InGaScAs3 (I4mm)

InGaScAs3 was modelled from InGaAlN3 (I4mm; itself made from InN by substitution) by replacing Al by Sc, then replacing N by As.

Method
The geometry is from PBE (our DFT code, 420 eV cutoff) under symmetry constraints. Values from the machine-learned potential MACE-MPA-0 follow a separate relaxation.

Computing times, on virtual CPUs of a shared Intel Xeon (Granite Rapids) server
Method | k-points | One run
PBE (our DFT code) | 10×10×10 | 2.6 min on 1 CPU
r2SCAN (VASP) | 10×10×10 | not given
HSE03 (our DFT code) | 5×5×5 | 2.1 min on 4 CPUs
MACE-MPA-0 | n/a | under 1 s on 1 CPU
One run is the wall time to compute the 6-atom cell from scratch, at fixed geometry with those k-points, plus any analysis of its bands, orbitals and charges, which differs between methods.

The density of states is a broadened average over interpolated bands, and can be 20% or more from the value at the Fermi level itself.

Structure
data_InGaScAs3
_symmetry_space_group_name_H-M 'I4mm'
_symmetry_Int_Tables_number 107
_cell_length_a 3.785
_cell_length_b 3.785
_cell_length_c 18.831
_cell_angle_alpha 90
_cell_angle_beta 90
_cell_angle_gamma 90
loop_
_atom_site_label
_atom_site_fract_x
_atom_site_fract_y
_atom_site_fract_z
As1 0 0 0.1946
As2 0 0 0.8378
As3 0 0 0.5016
Sc1 0 0 0.3453
Ga1 0 0 0.973
In1 0 0 0.6476

Stability
At 0 K, MACE-MPA-0 finds it unstable, with imaginary vibration in a supercell of 24 atoms (down to 44i cm⁻¹).

Properties
Property | PBE | MACE-MPA-0
Formation energy (eV/atom) | −0.418 | −0.425
Volume per atom (Å³) | 22.48 | 22.62
Bulk modulus (GPa) | n/a | 56
Density of states at E_F (states/eV per atom) | 0.40 | n/a

It has no band gap in PBE.